Relaxed structures: Ga2RuIr

Superlattices of Ga2RuIr and Ti2RuIr were built with (111) interfaces. Each has n planes of Ga and then n of Ti, and n was varied. Each stands free: its atoms and lattice relaxed, so the two kinds of layer share one in-plane lattice. The two pure crystals are given unstrained, in the same structure.

TiGaRuIr (F-43m), 1 + 1 superlattice, relaxed in r2SCAN:
{"group": "F-43m", "cell": {"a": 6.073}, "sites": [["Ga", "4d", 0.25, 0.25, 0.75], ["Ir", "4b", 0, 0, 0.5], ["Ru", "4a", 0, 0, 0], ["Ti", "4c", 0.25, 0.25, 0.25]]}

TiGaRuIr (F-43m), 1 + 1 superlattice, relaxed in PBEsol:
{"group": "F-43m", "cell": {"a": 6.047}, "sites": [["Ga", "4d", 0.25, 0.25, 0.75], ["Ir", "4b", 0, 0, 0.5], ["Ru", "4a", 0, 0, 0], ["Ti", "4c", 0.25, 0.25, 0.25]]}

TiGaRuIr (R-3m), 2 + 2 superlattice, relaxed in PBEsol:
{"group": "R-3m", "cell": {"a": 4.275, "c": 21.069}, "sites": [["Ga", "6c", 0, 0, 0.3758], ["Ir", "6c", 0, 0, 0.2485], ["Ru", "3a", 0, 0, 0], ["Ru", "3b", 0, 0, 0.5], ["Ti", "6c", 0, 0, 0.122]]}

TiGaRuIr (P3m1), 3 + 3 superlattice, relaxed in PBEsol:
{"group": "P3m1", "cell": {"a": 4.288, "c": 10.486}, "sites": [["Ga", "1a", 0, 0, 0.748], ["Ga", "1b", "1/3", "2/3", 0.9168], ["Ga", "1c", "2/3", "1/3", 0.0854], ["Ir", "1a", 0, 0, 0.4967], ["Ir", "1b", "1/3", "2/3", 0.1684], ["Ir", "1c", "2/3", "1/3", 0.836], ["Ru", "1a", 0, 0, 0.9983], ["Ru", "1b", "1/3", "2/3", 0.664], ["Ru", "1c", "2/3", "1/3", 0.3369], ["Ti", "1a", 0, 0, 0.2391], ["Ti", "1b", "1/3", "2/3", 0.4174], ["Ti", "1c", "2/3", "1/3", 0.5929]]}

TiGaRuIr (R-3m), 4 + 4 superlattice, relaxed in r2SCAN:
{"group": "R-3m", "cell": {"a": 4.308, "c": 42.147}, "sites": [["Ga", "6c", 0, 0, 0.0617], ["Ga", "6c", 0, 0, 0.3128], ["Ir", "3a", 0, 0, 0], ["Ir", "3b", 0, 0, 0.5], ["Ir", "6c", 0, 0, 0.2501], ["Ru", "6c", 0, 0, 0.1253], ["Ru", "6c", 0, 0, 0.3744], ["Ti", "6c", 0, 0, 0.1881], ["Ti", "6c", 0, 0, 0.4342]]}

TiGaRuIr (R-3m), 4 + 4 superlattice, relaxed in PBEsol:
{"group": "R-3m", "cell": {"a": 4.288, "c": 41.961}, "sites": [["Ga", "6c", 0, 0, 0.1872], ["Ga", "6c", 0, 0, 0.4381], ["Ir", "3a", 0, 0, 0], ["Ir", "3b", 0, 0, 0.5], ["Ir", "6c", 0, 0, 0.2499], ["Ru", "6c", 0, 0, 0.1256], ["Ru", "6c", 0, 0, 0.3747], ["Ti", "6c", 0, 0, 0.0654], ["Ti", "6c", 0, 0, 0.312]]}

Ti2RuIr (Fm-3m), relaxed in r2SCAN:
{"group": "Fm-3m", "cell": {"a": 6.158}, "sites": [["Ir", "4b", 0, 0, 0.5], ["Ru", "4a", 0, 0, 0], ["Ti", "8c", 0.25, 0.25, 0.25]]}

Ti2RuIr (Fm-3m), relaxed in PBEsol:
{"group": "Fm-3m", "cell": {"a": 6.121}, "sites": [["Ir", "4b", 0, 0, 0.5], ["Ru", "4a", 0, 0, 0], ["Ti", "8c", 0.25, 0.25, 0.25]]}
